Relaxed structures: Mg2YPd4Sn

One point defect at a time was put into Mg2YPd4Sn: Mg vacancy; Y vacancy. The perfect cell has 32 atoms. Its lattice was held, and the atoms relaxed.

Mg2YPd4Sn (R-3m), relaxed in r2SCAN (VASP):
{"group": "R-3m", "cell": {"a": 4.672, "c": 22.563}, "sites": [["Mg", "6c", 0, 0, 0.2485], ["Pd", "6c", 0, 0, 0.1278], ["Pd", "6c", 0, 0, 0.3799], ["Sn", "3b", 0, 0, 0.5], ["Y", "3a", 0, 0, 0]]}

Mg2YPd4Sn (R-3m), relaxed in PBEsol (VASP):
{"group": "R-3m", "cell": {"a": 4.64, "c": 22.392}, "sites": [["Mg", "6c", 0, 0, 0.2492], ["Pd", "6c", 0, 0, 0.1278], ["Pd", "6c", 0, 0, 0.3796], ["Sn", "3b", 0, 0, 0.5], ["Y", "3a", 0, 0, 0]]}

A neutral Mg vacancy in Mg2YPd4Sn (R-3m), 32-atom cell, relaxed in r2SCAN (VASP):
{"group": "R3m", "cell": {"a": 9.343, "c": 22.563}, "sites": [["Mg", "3a", 0, 0, 0.2499], ["Mg", "9b", 0.1683, 0.3366, 0.0851], ["Mg", "9b", 0.1691, 0.3383, 0.5819], ["Pd", "3a", 0, 0, 0.1288], ["Pd", "3a", 0, 0, 0.3712], ["Pd", "3a", 0, 0, 0.6043], ["Pd", "3a", 0, 0, 0.8609], ["Pd", "9b", 0.0002, 0.5001, 0.8739], ["Pd", "9b", 0.0006, 0.5003, 0.1297], ["Pd", "9b", 0.1715, 0.3431, 0.957], ["Pd", "9b", 0.1752, 0.3504, 0.7161], ["Sn", "3a", 0, 0, 0.4896], ["Sn", "9b", 0.0012, 0.5006, 0.502], ["Y", "3a", 0, 0, 0.9968], ["Y", "9b", 0.1796, 0.3591, 0.3369]]}

A neutral Mg vacancy in Mg2YPd4Sn (R-3m), 32-atom cell, relaxed in PBEsol (VASP):
{"group": "R3m", "cell": {"a": 9.28, "c": 22.392}, "sites": [["Mg", "3a", 0, 0, 0.2499], ["Mg", "9b", 0.1684, 0.3369, 0.0846], ["Mg", "9b", 0.1695, 0.339, 0.5826], ["Pd", "3a", 0, 0, 0.1281], ["Pd", "3a", 0, 0, 0.3714], ["Pd", "3a", 0, 0, 0.6052], ["Pd", "3a", 0, 0, 0.8596], ["Pd", "9b", 0.1671, 0.3342, 0.4629], ["Pd", "9b", 0.1671, 0.3343, 0.2073], ["Pd", "9b", 0.1717, 0.3433, 0.9573], ["Pd", "9b", 0.1747, 0.3495, 0.7158], ["Sn", "3a", 0, 0, 0.4901], ["Sn", "9b", 0.0007, 0.5004, 0.502], ["Y", "3a", 0, 0, 0.9968], ["Y", "9b", 0.1795, 0.359, 0.337]]}

A neutral Y vacancy in Mg2YPd4Sn (R-3m), 32-atom cell, relaxed in r2SCAN (VASP):
{"group": "R-3m", "cell": {"a": 9.343, "c": 22.563}, "sites": [["Mg", "6c", 0, 0, 0.2492], ["Mg", "18h", 0.0156, 0.5078, 0.7483], ["Pd", "6c", 0, 0, 0.1307], ["Pd", "6c", 0, 0, 0.3821], ["Pd", "18h", 0.002, 0.501, 0.1289], ["Pd", "18h", 0.004, 0.502, 0.6218], ["Sn", "3b", 0, 0, 0.5], ["Sn", "9d", 0, 0.5, 0.5], ["Y", "9e", 0, 0.5, 0]]}

A neutral Y vacancy in Mg2YPd4Sn (R-3m), 32-atom cell, relaxed in PBEsol (VASP):
{"group": "R-3m", "cell": {"a": 9.28, "c": 22.392}, "sites": [["Mg", "6c", 0, 0, 0.2499], ["Mg", "18h", 0.0152, 0.5076, 0.7478], ["Pd", "6c", 0, 0, 0.1307], ["Pd", "6c", 0, 0, 0.3817], ["Pd", "18h", 0.0021, 0.5011, 0.1289], ["Pd", "18h", 0.0028, 0.5014, 0.6219], ["Sn", "3b", 0, 0, 0.5], ["Sn", "9d", 0, 0.5, 0.5], ["Y", "9e", 0, 0.5, 0]]}
